Relaxed structures: Ba2LaTaO6

In Ba2LaTaO6, one Ta atom in 4 was replaced by Cr, Co or Y. All runs used one cell of 40 atoms, in which the atoms and the lattice relaxed.

Cr substituting for Ta in Ba2LaTaO6 (R-3), 1 in 4, spin-polarized, relaxed in r2SCAN:
{"group": "R-3", "cell": {"a": 12.202, "c": 14.778}, "sites": [["Ba", "6c", 0, 0, 0.2509], ["Ba", "18f", 0.0102, 0.5064, 0.2507], ["Cr", "3b", 0, 0, 0.5], ["La", "3a", 0, 0, 0], ["La", "9e", 0, 0.5, 0], ["O", "18f", 0.0085, 0.7814, 0.7629], ["O", "18f", 0.0249, 0.2892, 0.7465], ["O", "18f", 0.0524, 0.1821, 0.9082], ["O", "18f", 0.0623, 0.9153, 0.427], ["Ta", "9d", 0, 0.5, 0.5]]}

Cr substituting for Ta in Ba2LaTaO6 (R-3), 1 in 4, spin-polarized, relaxed in PBEsol:
{"group": "R-3", "cell": {"a": 12.129, "c": 14.624}, "sites": [["Ba", "6c", 0, 0, 0.2521], ["Ba", "18f", 0.0104, 0.5068, 0.2513], ["Cr", "3b", 0, 0, 0.5], ["La", "3a", 0, 0, 0], ["La", "9e", 0, 0.5, 0], ["O", "18f", 0.0083, 0.784, 0.7626], ["O", "18f", 0.0253, 0.2919, 0.7454], ["O", "18f", 0.0496, 0.1821, 0.9089], ["O", "18f", 0.0605, 0.9138, 0.4262], ["Ta", "9d", 0, 0.5, 0.5]]}

Co substituting for Ta in Ba2LaTaO6 (R-3), 1 in 4, spin-polarized, relaxed in r2SCAN:
{"group": "R-3", "cell": {"a": 12.176, "c": 14.781}, "sites": [["Ba", "6c", 0, 0, 0.251], ["Ba", "18f", 0.011, 0.5072, 0.2503], ["Co", "3b", 0, 0, 0.5], ["La", "3a", 0, 0, 0], ["La", "9e", 0, 0.5, 0], ["O", "18f", 0.0068, 0.7792, 0.7643], ["O", "18f", 0.0258, 0.2881, 0.7453], ["O", "18f", 0.0519, 0.1819, 0.9079], ["O", "18f", 0.0655, 0.9187, 0.4269], ["Ta", "9d", 0, 0.5, 0.5]]}

Co substituting for Ta in Ba2LaTaO6 (R-3), 1 in 4, spin-polarized, relaxed in PBEsol:
{"group": "R-3", "cell": {"a": 12.095, "c": 14.643}, "sites": [["Ba", "6c", 0, 0, 0.2513], ["Ba", "18f", 0.0119, 0.5082, 0.2505], ["Co", "3b", 0, 0, 0.5], ["La", "3a", 0, 0, 0], ["La", "9e", 0, 0.5, 0], ["O", "18f", 0.0059, 0.7813, 0.7647], ["O", "18f", 0.0269, 0.2911, 0.7436], ["O", "18f", 0.0482, 0.1814, 0.908], ["O", "18f", 0.0649, 0.9178, 0.4262], ["Ta", "9d", 0, 0.5, 0.5]]}

Y substituting for Ta in Ba2LaTaO6 (R-3), 1 in 4, spin-polarized, relaxed in r2SCAN:
{"group": "R-3", "cell": {"a": 12.391, "c": 14.924}, "sites": [["Ba", "6c", 0, 0, 0.253], ["Ba", "18f", 0.0075, 0.5035, 0.7477], ["La", "3a", 0, 0, 0], ["La", "9e", 0, 0.5, 0], ["O", "18f", 0.0105, 0.2867, 0.7646], ["O", "18f", 0.0245, 0.7939, 0.7503], ["O", "18f", 0.0396, 0.8779, 0.415], ["O", "18f", 0.0708, 0.1837, 0.912], ["Ta", "9d", 0, 0.5, 0.5], ["Y", "3b", 0, 0, 0.5]]}

Y substituting for Ta in Ba2LaTaO6 (R-3), 1 in 4, spin-polarized, relaxed in PBEsol:
{"group": "R-3", "cell": {"a": 12.317, "c": 14.766}, "sites": [["Ba", "6c", 0, 0, 0.254], ["Ba", "18f", 0.0067, 0.5034, 0.7467], ["La", "3a", 0, 0, 0], ["La", "9e", 0, 0.5, 0], ["O", "18f", 0.0112, 0.2896, 0.7631], ["O", "18f", 0.0238, 0.7959, 0.7501], ["O", "18f", 0.0381, 0.8768, 0.4143], ["O", "18f", 0.0671, 0.1838, 0.9128], ["Ta", "9d", 0, 0.5, 0.5], ["Y", "3b", 0, 0, 0.5]]}

Y substituting for Ta in Ba2LaTaO6 (R-3), 1 in 4, spin-polarized, relaxed in r2SCAN+rVV10:
{"group": "R-3", "cell": {"a": 12.354, "c": 14.849}, "sites": [["Ba", "6c", 0, 0, 0.2528], ["Ba", "18f", 0.008, 0.5037, 0.7478], ["La", "3a", 0, 0, 0], ["La", "9e", 0, 0.5, 0], ["O", "18f", 0.0099, 0.2866, 0.7649], ["O", "18f", 0.0248, 0.7942, 0.7496], ["O", "18f", 0.0388, 0.8772, 0.4149], ["O", "18f", 0.0711, 0.1836, 0.9122], ["Ta", "9d", 0, 0.5, 0.5], ["Y", "3b", 0, 0, 0.5]]}
